Pd5PbP (P4/mmm)

This crystal was derived from Pd5SnP (P4/mmm) by replacing Sn by Pb.

We optimised the atoms and lattice with plane-wave r2SCAN in VASP, keeping the symmetry. We then ran the hybrid HSE06 (VASP) on the result. For comparison we relaxed it with PBEsol (VASP).

Computing times, on virtual CPUs of a shared AMD EPYC server
Method | k-points | One run
r2SCAN (VASP) | 9×9×5 | not given
r2SCAN (GPAW) | 9×9×5 | 2.7 min on 8 CPUs
PBEsol (VASP) | 9×9×5 | not given
LAK (VASP) | 9×9×5 | not given
HSE06 (VASP) | 10×10×6 | not given
One run is the wall time to compute the 7-atom cell from scratch, at fixed geometry with those k-points, plus any analysis of its bands, orbitals and charges, which differs between methods. HSE06 (VASP) takes its exact exchange from every second k-point along each axis.

The formation energy's elemental references include orthorhombic P. HSE06 tends to make a metal's bands too wide and its moments too large, so a GGA is often nearer to measurement. The density of states is a broadened average over interpolated bands, and can be 20% or more from the value at the Fermi level itself.

data_Pd5PbP
_symmetry_space_group_name_H-M 'P4/mmm'
_symmetry_Int_Tables_number 123
_cell_length_a 3.976
_cell_length_b 3.976
_cell_length_c 7.162
_cell_angle_alpha 90
_cell_angle_beta 90
_cell_angle_gamma 90
loop_
_atom_site_label
_atom_site_fract_x
_atom_site_fract_y
_atom_site_fract_z
P1 0 0 0.5
Pd1 0 0 0
Pd2 0 0.5 0.3057
Pb1 0.5 0.5 0

Property | Method and value
Formation energy (eV/atom) | r2SCAN gives −0.441, PBEsol gives −0.444
Volume per atom (Å³) | r2SCAN gives 16.18, PBEsol gives 15.75
Bulk modulus (GPa) | r2SCAN gives 155, PBEsol gives 169
Density of states at E_F (states/eV per atom) | r2SCAN gives 0.40, HSE06 gives 0.30, PBEsol gives 0.40
Shear modulus (GPa) | r2SCAN gives 41, PBEsol gives 47
Debye temperature from elasticity (K) | r2SCAN gives 252, PBEsol gives 270

It has no band gap in r2SCAN, and the states at the Fermi level are mainly Pd d. It has none in HSE06 either. LAK in the program VASP disagrees on the volume per atom, giving 17.38 Å³.

At 0 K, PBEsol finds no imaginary vibration at the zone centre.